Trigonal HfMoS3Te from first principles

HfMoS3Te was modelled from ZrMoS3Te (P3m1; itself made from MoS2 by substitution) by replacing Zr by Hf.

Method
The geometry is from PBE+D3(BJ) (GPAW, 550 eV cutoff) under symmetry constraints. Values from LDA (VASP) follow a separate relaxation.

Computing times, on virtual CPUs of a shared server
Method | k-points | One run
PBE+D3(BJ) (GPAW) | 13×13×3 | 3.2 min on 2 CPUs
LDA (VASP) | 13×13×3 | not given
r2SCAN+rVV10 (VASP) | 13×13×3 | not given
One run is the wall time to compute the 6-atom cell from scratch, at fixed geometry with those k-points, plus any analysis of its bands, orbitals and charges, which differs between methods.

The density of states is a broadened average over interpolated bands, and can be 20% or more from the value at the Fermi level itself. The formation energy's elemental references include the S8 molecule.

Structure
{"space_group": "P3m1 (No. 156)", "abc_angstrom": [3.328, 3.328, 12.753], "angles": [90, 90, 120], "sites": [["S", "1c", 0.6667, 0.3333, 0.6234], ["S", "1b", 0.3333, 0.6667, 0.3975], ["S", "1c", 0.6667, 0.3333, 0.86], ["Hf", "1c", 0.6667, 0.3333, 0.2754], ["Mo", "1b", 0.3333, 0.6667, 0.7417], ["Te", "1b", 0.3333, 0.6667, 0.1021]]}

Properties
Formation energy (eV/atom): PBE+D3(BJ) gives −0.936, LDA gives −0.983
Volume per atom (Å³): PBE+D3(BJ) gives 20.38, LDA gives 19.92
Density of states at E_F (states/eV per atom): PBE+D3(BJ) gives 0.57, LDA gives 0.60

It has no band gap in PBE+D3(BJ), and the states at the Fermi level are mainly Hf d and Te p.